Crystal record: Mn2S2TeSe (P2/m)

This crystal was derived from CrSSe (P2/m; itself made from CrS2 by substitution) by replacing Cr by Mn, then making a 2 + 2 superlattice of Se and Te (100) planes ({0001} on the underlying hexagonal axes).

Structure relaxed by rev-vdW-DF2 in the program VASP.

Computing times, on virtual CPUs of a shared server
Method | k-points | One run
rev-vdW-DF2 (VASP) | 9×5×3 | 3.7 min on 12 CPUs
One run is the wall time to compute the 12-atom cell from scratch, at fixed geometry with those k-points, plus any analysis of its bands, orbitals and charges, which differs between methods.

The density of states is a broadened average over interpolated bands, and can be 20% or more from the value at the Fermi level itself. The formation energy's elemental references include antiferromagnetic fcc Mn and the S8 molecule. The spins were started parallel, and another order may lie lower.

The crystal is monoclinic, P2/m (No. 10), with a = 5.968 Å, b = 3.383 Å, c = 11.817 Å, β = 92.0°. Its sites are S 2m (0.322, 0, 0.3967), 2m (0.677, 0, 0.1045); Mn 1a (0, 0, 0), 1c (0, 0, 1/2), 1e (1/2, 1/2, 0), 1h (1/2, 1/2, 1/2); Te 2n (0.178, 1/2, 0.6494); Se 2n (0.176, 1/2, 0.1263).

Method | Formation energy (eV/atom) | Spin moment per atom (μB) | Volume per atom (Å³) | Density of states within 0.4 eV of E_F (states/eV per atom)
rev-vdW-DF2 | −0.507 | 0.89 | 19.87 | 0.53

It has no band gap in rev-vdW-DF2, and the states at the Fermi level are mainly Mn d.